Tetragonal Sr2ZrIrO6 from first principles

This crystal was built from Sr2ZrRuO6 (P4/mmm; itself made from SrRuO3 by substitution) by replacing Ru by Ir.

VASP relaxed the cell in PBE, with PBE PAW potentials (O, Sr_sv, Zr_sv, Ir), a 520 eV cutoff, Gaussian smearing of 0.1 eV. That geometry also served for SCAN (VASP). A copy was also relaxed with the machine-learned potential SevenNet-0.

Computing times, on virtual CPUs of a shared server
Method | k-points | One run
PBE (VASP) | 7×7×4 | 3.5 min on 2 CPUs
SCAN (VASP) | 7×7×4 | 61 min on 2 CPUs
SevenNet-0 | n/a | under 1 s on 1 CPU
One run is the wall time to compute the 10-atom cell from scratch, at fixed geometry with those k-points, plus any analysis of its bands, orbitals and charges, which differs between methods.

A machine-learned potential finds that this structure, once disturbed, distorts and gains at least 60 meV per atom. The density of states is a broadened average over interpolated bands, and can be 20% or more from the value at the Fermi level itself. PBE often misses the gap of magnetic compounds like this one. Bulk Sr2ZrIrO6 was computed with parallel spins. At its relaxed geometry under PBE, one antiparallel start ends about 30 meV per magnetic atom higher, and no other order was tried.

Property | PBE | SevenNet-0 | SCAN
Formation energy (eV/atom) | −2.397 | −2.390 | n/a
Spin moment per atom (μB) | 0.06 | n/a | 0.11
Volume per atom (Å³) | 13.65 | 13.82 | n/a
Bulk modulus (GPa) | n/a | 152 | n/a
Density of states at E_F (states/eV per atom) | 0.43 | n/a | 0.26

It has no band gap in PBE, and the states at the Fermi level are mainly Ir d and O p.

At 0 K, SevenNet-0 finds it unstable, with imaginary vibration at the zone centre (down to 67i cm⁻¹).

The crystal is tetragonal (P4/mmm). Its primitive cell in POSCAR format:
Sr2ZrIrO6
1.0
4.088 0 0
0 4.088 0
0 0 8.1688
O Sr Zr Ir
6 2 1 1
Direct
0 0 0.2451
0 0.5 0
0.5 0 0
0 0 0.7549
0 0.5 0.5
0.5 0 0.5
0.5 0.5 0.2414
0.5 0.5 0.7586
0 0 0.5
0 0 0